Relaxed structures: Ga2AlAsSb2

Films of Ga2AlAsSb2 with (11-20) faces were cut to different thicknesses. Each has the bulk's composition, and bare surfaces. Indices refer to the conventional cell of the ordered crystal (P3m1). The in-plane lattice was held at the bulk's, and all atoms relaxed.

The (11-20) surface of Ga2AlAsSb2 (P3m1), 4.2 Å film, relaxed in r2SCAN (VASP):
12
Lattice="10.3801 0 0 0 7.3592 0 0 0 15.1191" pbc="T T F"
Sb 4.485 1.1 6.149
Sb 0.968 5.891 6.116
As 7.927 3.48 6.467
Ga 3.338 6.326 7.214
Ga 6.854 1.436 7.272
Al 10.164 3.844 7.339
Al 10.164 0.165 7.78
Ga 6.854 5.116 7.847
Ga 3.338 2.646 7.905
As 7.927 7.16 8.652
Sb 0.968 2.212 9.003
Sb 4.485 4.779 8.97

The (11-20) surface of Ga2AlAsSb2 (P3m1), 4.2 Å film, relaxed in PBEsol (VASP):
12
Lattice="10.3568 0 0 0 7.3403 0 0 0 15.1191" pbc="T T F"
Sb 4.479 1.088 6.149
Sb 0.974 5.872 6.104
As 7.911 3.464 6.442
Ga 3.321 6.319 7.235
Ga 6.836 1.433 7.289
Al 10.139 3.845 7.358
Al 10.139 0.175 7.761
Ga 6.836 5.104 7.83
Ga 3.321 2.648 7.884
As 7.911 7.134 8.677
Sb 0.974 2.202 9.015
Sb 4.479 4.758 8.97

The (11-20) surface of Ga2AlAsSb2 (P3m1), 6.4 Å film, relaxed in r2SCAN (VASP):
18
Lattice="10.3801 0 0 0 7.3592 0 0 0 17.2381" pbc="T T F"
Sb 4.4 1.267 6.173
Sb 0.759 6.188 6.161
As 7.774 3.647 6.429
Al 10.138 3.862 6.913
Ga 3.307 6.323 6.853
Ga 6.909 1.419 6.992
Sb 0.992 2.244 8.619
Ga 3.683 2.19 8.619
Sb 4.481 4.74 8.619
Ga 7.169 4.727 8.619
Al 0.019 7.098 8.619
As 7.909 7.181 8.619
Ga 6.909 1.419 10.247
Al 10.138 3.862 10.325
Ga 3.307 6.323 10.385
As 7.774 3.647 10.809
Sb 4.4 1.267 11.065
Sb 0.759 6.188 11.078

The (11-20) surface of Ga2AlAsSb2 (P3m1), 6.4 Å film, relaxed in PBEsol (VASP):
18
Lattice="10.3568 0 0 0 7.3403 0 0 0 17.2381" pbc="T T F"
Sb 4.387 1.27 6.172
Sb 0.758 6.184 6.155
As 7.743 3.647 6.421
Al 10.112 3.866 6.947
Ga 3.298 6.313 6.869
Ga 6.886 1.42 7.011
Sb 1.002 2.219 8.619
Ga 3.691 2.162 8.619
Sb 4.476 4.718 8.619
Ga 7.16 4.701 8.619
Al 0.032 7.051 8.619
As 7.892 7.152 8.619
Ga 6.886 1.42 10.227
Al 10.112 3.866 10.291
Ga 3.298 6.313 10.369
As 7.743 3.647 10.817
Sb 4.387 1.27 11.066
Sb 0.758 6.184 11.083

The (11-20) surface of Ga2AlAsSb2 (P3m1), 8.5 Å film, relaxed in r2SCAN (VASP):
24
Lattice="10.3801 0 0 0 7.3592 0 0 0 19.3572" pbc="T T F"
Sb 4.409 1.27 6.124
Sb 0.786 6.175 6.073
As 7.745 3.661 6.482
Ga 3.292 6.381 6.927
Al 10.095 3.939 6.999
Ga 6.855 1.455 7.125
Ga 3.565 2.3 8.447
Al 10.363 7.187 8.433
Ga 7.113 4.807 8.586
Sb 0.912 2.315 8.674
Sb 4.444 4.795 8.68
As 7.892 7.23 8.688
Sb 4.444 1.115 10.677
As 7.892 3.55 10.669
Sb 0.912 5.994 10.683
Ga 7.113 1.128 10.772
Al 10.363 3.507 10.924
Ga 3.565 5.979 10.91
Ga 6.855 5.135 12.232
Al 10.095 0.259 12.358
Ga 3.292 2.702 12.43
As 7.745 7.341 12.875
Sb 4.409 4.949 13.233
Sb 0.786 2.495 13.284

The (11-20) surface of Ga2AlAsSb2 (P3m1), 8.5 Å film, relaxed in PBEsol (VASP):
24
Lattice="10.3568 0 0 0 7.3403 0 0 0 19.3572" pbc="T T F"
Sb 4.396 1.268 6.126
Sb 0.789 6.156 6.058
As 7.715 3.657 6.479
Ga 3.277 6.372 6.95
Al 10.065 3.946 7.048
Ga 6.829 1.457 7.151
Ga 3.565 2.291 8.445
Al 10.351 7.154 8.418
Ga 7.1 4.795 8.59
Sb 0.918 2.298 8.696
Sb 4.438 4.782 8.691
As 7.877 7.207 8.698
Sb 4.438 1.112 10.666
As 7.877 3.536 10.659
Sb 0.918 5.968 10.661
Ga 7.1 1.125 10.768
Al 10.351 3.484 10.939
Ga 3.565 5.961 10.912
Ga 6.829 5.127 12.206
Al 10.065 0.276 12.309
Ga 3.277 2.702 12.408
As 7.715 7.328 12.878
Sb 4.396 4.938 13.231
Sb 0.789 2.486 13.299
